Relaxed structures: Si4CGe3

One point defect at a time was put into Si4CGe3: C vacancy (site 1 of 2); C vacancy (site 2 of 2); Si vacancy (site 1 of 8). The perfect cell has 32 atoms. Its lattice was held, and the atoms relaxed.

A neutral C vacancy (site 1 of 2) in Si4CGe3 (Pm), 32-atom cell, relaxed in PBE (GPAW):
31
Lattice="0.0511 3.7674 6.5007 -0.0511 3.7674 -6.5007 -12.3597 3.7674 -0.0001" pbc="T T T"
Ge -9.118 5.897 -5.305
Ge -6.574 5.71 -5.231
Si -10.996 7.535 -4.388
Si -4.004 3.767 -4.331
Si -9.014 7.535 -2.645
Si -6.592 7.535 -2.56
Si -6.837 3.767 -2.45
Si -2.708 3.767 -2.358
Ge -0.22 3.767 -2.389
Ge -9.499 5.458 -1.351
Ge -9.499 9.612 -1.351
Si -11.93 5.593 -1.155
Si -6.016 5.639 -1.214
Si -11.93 9.477 -1.155
Ge -3.599 1.949 -1.112
Ge -3.599 5.586 -1.112
Ge -0.31 1.738 1.132
Ge -0.31 5.797 1.132
Si -2.843 1.84 1.151
Ge -9.067 5.405 1.196
Si -2.843 5.695 1.151
Ge -6.523 5.592 1.269
Si -3.804 3.767 2.131
Si -11.901 7.535 2.141
C -5.746 3.767 2.169
Si -9.559 7.535 2.334
C -5.925 7.535 2.272
C -8.762 7.535 4.103
Si -2.873 3.767 4.259
Ge -0.516 3.767 4.259
Si -5.965 5.664 5.287

A neutral C vacancy (site 2 of 2) in Si4CGe3 (Pm), 32-atom cell, spin-polarized, relaxed in PBE (GPAW):
31
Lattice="0.0511 3.7674 6.5007 -0.0511 3.7674 -6.5007 -12.3597 3.7674 -0.0001" pbc="T T T"
Ge -6.241 5.581 -5.09
Si -3.835 3.767 -4.26
Si -11.864 7.535 -4.313
Si -9.524 7.535 -4.026
Si -6.729 3.767 -2.352
Si -2.772 3.767 -2.208
Ge -0.389 3.767 -2.152
C -8.825 7.535 -2.224
Si -6.924 7.535 -2.121
Ge -9.409 5.582 -1.31
Ge -9.409 9.488 -1.31
Ge -3.59 1.833 -1.155
Si -11.896 5.576 -1.155
Ge -3.59 5.702 -1.155
Si -11.896 9.494 -1.155
Si -5.973 5.661 -1.103
Si -2.875 1.889 1.116
Ge -0.391 1.868 1.067
Si -2.875 5.646 1.116
Ge -0.391 5.667 1.067
Ge -8.665 5.611 1.173
Ge -8.665 9.459 1.173
Ge -6.19 5.722 1.411
Si -4.115 3.767 1.973
Si -11.777 7.535 2.114
Si -9.429 7.535 2.388
C -5.732 7.535 2.39
Si -2.913 3.767 4.012
Ge -0.495 3.767 4.191
C -8.666 7.535 4.163
Si -5.922 5.641 5.397

A neutral Si vacancy (site 1 of 8) in Si4CGe3 (Pm), 32-atom cell, relaxed in PBE (GPAW):
31
Lattice="0.0511 3.7674 6.5007 -0.0511 3.7674 -6.5007 -12.3597 3.7674 -0.0001" pbc="T T T"
Ge -6.421 5.592 -5.248
Si -11.879 7.535 -4.264
Si -3.873 3.767 -4.197
Si -9.53 7.535 -4.144
Si -6.726 7.535 -2.471
Si -6.683 3.767 -2.426
C -8.713 7.535 -2.395
Si -2.784 3.767 -2.133
Ge -0.394 3.767 -2.093
Ge -9.382 5.63 -1.397
Ge -9.382 9.44 -1.397
Si -5.847 5.684 -1.223
Si -11.909 5.557 -1.109
Ge -3.408 5.843 -1.142
Si -11.909 9.512 -1.109
Ge -8.822 5.688 1.1
Ge -8.822 9.382 1.1
Si -2.836 1.834 1.21
Ge -0.358 1.918 1.176
Ge -0.358 5.617 1.176
Si -2.836 5.701 1.21
Ge -6.37 5.711 1.253
Si -3.916 3.767 1.996
C -5.799 3.767 2.23
C -5.778 7.535 2.29
Si -9.565 7.535 2.443
Si -11.97 7.535 2.467
C -8.629 7.535 4.136
Ge -0.904 3.767 4.526
Si -5.795 5.618 5.277
Ge -3.357 5.459 5.359
